Crystal record: V2CO (P4/mmm)

V2CO was modelled from V2CN (P4/mmm; itself made from VN by substitution) by replacing N by O.

PBE: plane-wave DFT (VASP), gave the structure

Computing times, on virtual CPUs of a shared server
Method | k-points | One run
PBE (VASP) | 13×13×9 | 2.7 min on 1 CPU
One run is the wall time to compute the 4-atom cell from scratch, at fixed geometry with those k-points, plus any analysis of its bands, orbitals and charges, which differs between methods.

The density of states is a broadened average over interpolated bands, and can be 20% or more from the value at the Fermi level itself. The formation energy's elemental references include diamond-cubic C. The Fermi velocity is from interpolated bands, which at times puts it 10 to 20% too low. Bulk V2CO was computed with parallel spins. At its relaxed geometry under PBE, the lower of two antiparallel starts ends about 50 meV per magnetic atom lower, so the moment, gap and stability given are not the ground state's.

data_V2CO
_symmetry_space_group_name_H-M 'P4/mmm'
_symmetry_Int_Tables_number 123
_cell_length_a 2.948
_cell_length_b 2.948
_cell_length_c 4.219
_cell_angle_alpha 90
_cell_angle_beta 90
_cell_angle_gamma 90
loop_
_atom_site_label
_atom_site_fract_x
_atom_site_fract_y
_atom_site_fract_z
C1 0.5 0.5 0
O1 0 0 0.5
V1 0 0 0
V2 0.5 0.5 0.5

Formation energy (eV/atom): PBE gives −1.019
Spin moment per atom (μB): PBE gives 0.15
Volume per atom (Å³): PBE gives 9.17
Density of states at E_F (states/eV per atom): PBE gives 0.82
Mean Fermi velocity (10⁵ m/s): PBE gives 3.1

It has no band gap in PBE, and the states at the Fermi level are mainly V d.